Relaxed structures: LuInNb2O8

In LuInNb2O8, every Nb atom was replaced by Sb or Ta. Each began in the structure of LuInNb2O8, and the atoms and the lattice relaxed within its symmetry.

LuInSb2O8 (Cm), relaxed in PBEsol:
{"group": "Cm", "cell": {"a": 13.287, "b": 3.972, "c": 6.913, "beta": 106.91}, "sites": [["In", "2a", 0.1947, 0, 0.2705], ["Lu", "2a", 0.308, 0.5, 0.7228], ["O", "2a", 0.0588, 0, 0.3809], ["O", "2a", 0.1145, 0, 0.974], ["O", "2a", 0.1305, 0.5, 0.686], ["O", "2a", 0.2475, 0, 0.6571], ["O", "2a", 0.2533, 0.5, 0.3481], ["O", "2a", 0.3709, 0.5, 0.0256], ["O", "2a", 0.3718, 0, 0.3163], ["O", "2a", 0.4462, 0.5, 0.6159], ["Sb", "2a", 0.1027, 0, 0.6958], ["Sb", "2a", 0.4012, 0.5, 0.307]]}

LuInTa2O8 (Cm), relaxed in PBEsol:
{"group": "Cm", "cell": {"a": 13.236, "b": 3.916, "c": 6.991, "beta": 107.0}, "sites": [["In", "2a", 0.3079, 0.5, 0.7122], ["Lu", "2a", 0.1944, 0, 0.2904], ["O", "2a", 0.0507, 0, 0.3731], ["O", "2a", 0.1253, 0.5, 0.6897], ["O", "2a", 0.1288, 0, 0.9788], ["O", "2a", 0.2474, 0, 0.6499], ["O", "2a", 0.2569, 0.5, 0.3568], ["O", "2a", 0.3669, 0.5, 0.0186], ["O", "2a", 0.3748, 0, 0.3057], ["O", "2a", 0.4481, 0.5, 0.6267], ["Ta", "2a", 0.0991, 0, 0.7073], ["Ta", "2a", 0.3998, 0.5, 0.291]]}
